Relaxed structures: WSi2

One point defect at a time was put into WSi2: Si vacancy; W vacancy. The perfect cell has 27 atoms. Its lattice was held, and the atoms relaxed.

A neutral Si vacancy in WSi2 (P6222), 27-atom cell, relaxed in PBEsol (GPAW):
{"group": "C2", "cell": {"a": 13.747, "b": 7.937, "c": 8.044, "beta": 124.73}, "sites": [["Si", "2b", 0, 0.3537, 0.5], ["Si", "4c", 0.0264, 0.5863, 0.8075], ["Si", "4c", 0.0266, 0.9143, 0.8293], ["Si", "4c", 0.1349, 0.0796, 0.1647], ["Si", "4c", 0.1386, 0.4224, 0.1605], ["Si", "4c", 0.1587, 0.8263, 0.5017], ["Si", "4c", 0.167, 0.1612, 0.4996], ["Si", "4c", 0.1896, 0.4233, 0.8281], ["Si", "4c", 0.1974, 0.0805, 0.832], ["W", "2b", 0, 0.0085, 0.5], ["W", "4c", 0.0279, 0.2491, 0.8337], ["W", "4c", 0.1377, 0.7494, 0.1654], ["W", "4c", 0.172, 0.4932, 0.5002], ["W", "4c", 0.1985, 0.7513, 0.8439]]}

A neutral W vacancy in WSi2 (P6222), 27-atom cell, relaxed in PBEsol (GPAW):
{"group": "C2", "cell": {"a": 13.747, "b": 7.937, "c": 8.044, "beta": 124.73}, "sites": [["Si", "2a", 0, 0.2241, 0], ["Si", "2a", 0, 0.5546, 0], ["Si", "4c", 0.0264, 0.8084, 0.3183], ["Si", "4c", 0.0307, 0.4705, 0.3339], ["Si", "4c", 0.1354, 0.9673, 0.6632], ["Si", "4c", 0.1402, 0.3076, 0.6643], ["Si", "4c", 0.1648, 0.0486, 0.9961], ["Si", "4c", 0.1678, 0.7292, 0.0046], ["Si", "4c", 0.1857, 0.9697, 0.3178], ["Si", "4c", 0.1935, 0.3091, 0.3347], ["W", "4c", 0.03, 0.1388, 0.3328], ["W", "4c", 0.1369, 0.6399, 0.6614], ["W", "4c", 0.1671, 0.3893, 0.998], ["W", "4c", 0.1931, 0.6378, 0.335]]}
